Relaxed structures: GeSiC

In GeSiC, one Si atom in 10 was replaced by P, Ga or As. All runs used one cell of 30 atoms, in which the atoms and the lattice relaxed.

GeSiC (I-4m2), relaxed in HSE06:
{"group": "I-4m2", "cell": {"a": 3.378, "c": 14.648}, "sites": [["C", "4e", 0, 0, 0.1739], ["Ge", "2b", 0, 0, 0.5], ["Ge", "2d", 0, 0.5, 0.75], ["Si", "4f", 0, 0.5, 0.1046]]}

P substituting for Si in GeSiC (I-4m2), 1 in 10, relaxed in r2SCAN:
30
Lattice="3.3694 6.7755 0 6.7385 -3.3875 0 -1.6845 5.0815 -7.3182" pbc="T T T"
Ge 3.345 3.388 -7.308
Ge 3.394 6.775 -7.308
Si 3.375 1.701 -5.784
Si -0.019 5.092 -5.79
Si 3.369 5.082 -5.79
Si 6.758 5.071 -5.79
Si 3.364 8.462 -5.784
C 5.044 1.699 -4.775
C 1.676 5.074 -4.791
C 5.063 5.09 -4.791
C 1.694 8.464 -4.775
C 5.054 8.469 -4.777
Ge 5.054 0 -3.661
Ge 1.672 3.397 -3.66
Ge 5.064 3.403 -3.665
Ge 1.675 6.76 -3.665
Ge 5.067 6.767 -3.66
C 3.375 0.008 -2.536
C 6.732 -0.008 -2.536
C 3.37 3.433 -2.517
C 6.739 3.388 -2.54
C 3.369 6.731 -2.517
Si 6.739 1.691 -1.553
Si 6.739 5.085 -1.553
Si -0.014 1.693 -1.519
Si 3.384 1.695 -1.519
P 3.369 5.082 -1.52
Ge 1.685 1.694 -0.002
Ge 8.412 1.694 -0.015
Ge 5.066 5.081 -0.015

P substituting for Si in GeSiC (I-4m2), 1 in 10, relaxed in PBEsol:
30
Lattice="3.3616 6.7028 0 6.7224 -3.351 0 -1.6804 5.0269 -7.3654" pbc="T T T"
Ge 3.333 3.35 -7.359
Ge 3.39 6.704 -7.359
Si 3.365 1.681 -5.799
Si -0.018 5.038 -5.806
Si 3.361 5.027 -5.804
Si 6.741 5.016 -5.806
Si 3.358 8.374 -5.799
C 5.033 1.681 -4.804
C 1.671 5.019 -4.821
C 5.052 5.035 -4.821
C 1.69 8.373 -4.804
C 5.042 8.379 -4.803
Ge 5.042 0 -3.684
Ge 1.668 3.36 -3.68
Ge 5.051 3.368 -3.686
Ge 1.672 6.686 -3.686
Ge 5.055 6.694 -3.68
C 3.369 0.017 -2.559
C 6.715 -0.016 -2.559
C 6.723 3.352 -2.563
C 3.361 3.409 -2.538
C 3.362 6.645 -2.538
Si 6.722 1.669 -1.578
Si 6.724 5.034 -1.578
Si -0.019 1.663 -1.541
Si 3.38 1.689 -1.541
P 3.361 5.027 -1.541
Ge 1.681 1.676 -0.011
Ge 8.389 1.675 -0.025
Ge 5.057 5.028 -0.025

P substituting for Si in GeSiC (I-4m2), 1 in 10, relaxed in HSE06:
30
Lattice="3.3652 6.7507 0 6.7285 -3.3743 0 -1.6816 5.0625 -7.3196" pbc="T T T"
Ge 3.339 3.376 -7.31
Ge 3.391 6.751 -7.31
Si 3.37 1.695 -5.777
Si -0.019 5.075 -5.782
Si 3.365 5.063 -5.782
Si 6.749 5.051 -5.782
Si 3.36 8.432 -5.777
C 5.037 1.694 -4.772
C 1.673 5.055 -4.789
C 5.058 5.072 -4.789
C 1.693 8.433 -4.772
C 5.048 8.439 -4.772
Ge 5.047 0.001 -3.662
Ge 1.67 3.385 -3.66
Ge 5.057 3.393 -3.666
Ge 1.673 6.734 -3.666
Ge 5.06 6.742 -3.66
C 3.371 0.013 -2.543
C 6.722 -0.012 -2.543
C 3.365 3.431 -2.521
C 6.729 3.376 -2.545
C 3.365 6.695 -2.521
Si 6.729 1.683 -1.561
Si 6.73 5.069 -1.561
Si -0.016 1.68 -1.525
Si 3.381 1.695 -1.525
P 3.365 5.063 -1.527
Ge 1.682 1.688 -0.004
Ge 8.4 1.688 -0.017
Ge 5.059 5.064 -0.017

Ga substituting for Si in GeSiC (I-4m2), 1 in 10, relaxed in r2SCAN:
30
Lattice="3.2396 6.8326 0 6.4761 -3.4152 0 -1.6183 5.1239 -7.5479" pbc="T T T"
Ge 3.1 3.428 -7.528
Ge 0.001 6.832 -7.522
Ge 3.379 6.821 -7.528
Ge 6.676 6.833 -7.407
Ge 3.043 10.249 -7.407
Si 3.246 1.746 -5.954
Si 3.239 5.125 -5.963
Si 3.232 8.503 -5.954
Si 6.475 5.095 -5.937
Si 0.004 5.154 -5.937
C 4.863 1.72 -4.909
C 1.628 5.141 -4.902
C 4.85 5.108 -4.902
C 1.615 8.529 -4.909
C 4.859 8.541 -4.949
Ge 4.858 0.001 -3.771
Ge 1.623 3.384 -3.804
Ge 4.859 3.382 -3.78
Ge 1.619 6.867 -3.78
Ge 4.856 6.865 -3.804
C 3.238 3.28 -2.667
C 3.241 6.969 -2.667
C 3.22 -0.019 -2.601
C 6.495 0.021 -2.601
C 6.477 3.417 -2.592
Ga 3.239 5.125 -1.841
Si 6.427 -1.668 -1.603
Si 3.288 1.669 -1.603
Si 6.649 1.718 -1.631
Si 6.305 5.116 -1.631

Ga substituting for Si in GeSiC (I-4m2), 1 in 10, relaxed in PBEsol:
30
Lattice="3.2285 6.8038 0 6.4504 -3.3992 0 -1.611 5.1015 -7.5696" pbc="T T T"
Ge 3.07 3.417 -7.552
Ge 3.386 6.789 -7.552
Ge 0.003 6.803 -7.545
Ge 6.667 6.806 -7.431
Ge 3.017 10.204 -7.431
Si 3.235 1.743 -5.964
Si 3.228 5.103 -5.967
Si 3.221 8.463 -5.964
Si 0.007 5.132 -5.944
Si 6.448 5.074 -5.944
C 4.842 8.505 -4.96
C 4.845 1.711 -4.919
C 1.623 5.119 -4.907
C 4.832 5.087 -4.907
C 1.61 8.495 -4.919
Ge 4.839 0.002 -3.785
Ge 1.616 3.369 -3.817
Ge 4.843 3.367 -3.792
Ge 1.613 6.84 -3.792
Ge 4.84 6.837 -3.817
C 3.226 3.262 -2.675
C 3.23 6.944 -2.675
C 3.208 -0.021 -2.611
C 6.469 0.024 -2.611
C 6.453 3.404 -2.599
Ga 3.228 5.103 -1.866
Si 6.394 -1.654 -1.614
Si 3.284 1.658 -1.614
Si 6.64 1.713 -1.648
Si 6.266 5.094 -1.648

Ga substituting for Si in GeSiC (I-4m2), 1 in 10, relaxed in HSE06:
30
Lattice="3.2305 6.8125 0 6.4552 -3.4039 0 -1.6124 5.1082 -7.5598" pbc="T T T"
Ge 3.069 3.42 -7.542
Ge 0.002 6.812 -7.536
Ge 3.391 6.799 -7.542
Ge 6.688 6.814 -7.409
Ge 3.002 10.218 -7.409
Si 3.237 1.747 -5.958
Si 3.23 5.11 -5.965
Si 3.223 8.473 -5.958
Si 0.004 5.141 -5.937
Si 6.455 5.078 -5.937
C 4.845 8.516 -4.955
C 4.848 1.716 -4.911
C 1.624 5.126 -4.902
C 4.836 5.093 -4.902
C 1.612 8.504 -4.911
Ge 4.842 0.001 -3.776
Ge 1.616 3.371 -3.813
Ge 4.847 3.37 -3.786
Ge 1.613 6.85 -3.786
Ge 4.844 6.848 -3.813
C 3.228 3.263 -2.678
C 3.232 6.956 -2.678
C 3.209 -0.02 -2.61
C 6.475 0.023 -2.61
C 6.457 3.408 -2.597
Ga 3.23 5.11 -1.88
Si 6.398 -1.658 -1.607
Si 3.287 1.661 -1.607
Si 6.653 1.714 -1.642
Si 6.262 5.101 -1.642

As substituting for Si in GeSiC (I-4m2), 1 in 10, relaxed in r2SCAN:
30
Lattice="3.2838 6.9907 0 6.5611 -3.4923 0 -1.6387 5.2415 -7.4068" pbc="T T T"
Ge 3.303 3.519 -7.364
Ge 3.263 6.968 -7.364
Ge 6.555 6.987 -7.352
Ge 3.295 10.491 -7.352
Ge 0.003 6.989 -7.333
Si 3.306 1.758 -5.881
Si 3.26 8.729 -5.881
Si 0.025 5.235 -5.828
Si 3.283 5.243 -5.835
Si 6.541 5.251 -5.828
C 4.925 8.739 -4.891
C 4.939 1.72 -4.839
C 4.891 5.227 -4.779
C 1.675 5.26 -4.779
C 1.627 8.767 -4.839
Ge 4.922 0.002 -3.714
Ge 1.665 3.449 -3.708
Ge 4.895 3.422 -3.688
Ge 4.901 7.038 -3.708
Ge 1.671 7.065 -3.688
C 3.272 -0.115 -2.553
C 6.572 0.118 -2.553
C 3.272 3.114 -2.607
C 6.564 3.497 -2.552
C 3.294 7.373 -2.607
As 3.283 5.243 -1.716
Si 3.264 1.565 -1.605
Si 6.579 1.804 -1.585
Si 0.019 1.931 -1.605
Si 6.548 5.19 -1.585

As substituting for Si in GeSiC (I-4m2), 1 in 10, relaxed in PBEsol:
30
Lattice="3.2333 6.9712 0 6.454 -3.4796 0 -1.6104 5.2254 -7.4856" pbc="T T T"
Ge 3.263 3.506 -7.426
Ge 0.005 6.969 -7.383
Ge 3.201 6.952 -7.426
Ge 6.464 6.968 -7.42
Ge 3.233 10.461 -7.42
Si 3.257 1.75 -5.926
Si 0.031 5.21 -5.871
Si 3.232 5.229 -5.884
Si 6.433 5.248 -5.871
Si 3.207 8.708 -5.926
C 4.86 1.717 -4.876
C 1.604 8.741 -4.876
C 4.849 8.715 -4.935
C 1.649 5.243 -4.82
C 4.815 5.215 -4.82
Ge 4.842 0.004 -3.756
Ge 1.634 3.443 -3.76
Ge 4.83 7.015 -3.76
Ge 4.819 3.42 -3.735
Ge 1.645 7.038 -3.735
C 3.218 -0.116 -2.578
C 6.466 0.123 -2.578
C 3.217 3.124 -2.632
C 6.459 3.489 -2.577
C 3.247 7.334 -2.632
As 3.232 5.229 -1.811
Si 3.202 1.562 -1.657
Si 0.029 1.925 -1.657
Si 6.482 1.804 -1.627
Si 6.437 5.175 -1.627

As substituting for Si in GeSiC (I-4m2), 1 in 10, relaxed in HSE06:
30
Lattice="3.2742 6.9756 0 6.5398 -3.4837 0 -1.6328 5.2297 -7.4055" pbc="T T T"
Ge 3.293 3.513 -7.362
Ge 3.254 6.951 -7.362
Ge 6.544 6.973 -7.354
Ge 3.277 10.467 -7.354
Ge 0.003 6.974 -7.329
Si 3.299 1.756 -5.874
Si 3.248 8.708 -5.874
Si 0.025 5.224 -5.82
Si 3.273 5.232 -5.826
Si 6.521 5.241 -5.82
C 4.91 8.72 -4.886
C 4.924 1.717 -4.83
C 1.67 5.248 -4.77
C 4.876 5.216 -4.77
C 1.623 8.747 -4.83
Ge 4.906 0.002 -3.713
Ge 1.662 3.442 -3.707
Ge 4.879 3.415 -3.686
Ge 1.668 7.049 -3.686
Ge 4.885 7.022 -3.707
C 3.261 -0.117 -2.558
C 6.551 0.122 -2.558
C 3.262 3.11 -2.604
C 6.543 3.49 -2.555
C 3.285 7.354 -2.604
As 3.273 5.232 -1.749
Si 3.253 1.557 -1.614
Si 6.564 1.802 -1.592
Si 0.02 1.932 -1.614
Si 6.523 5.178 -1.592
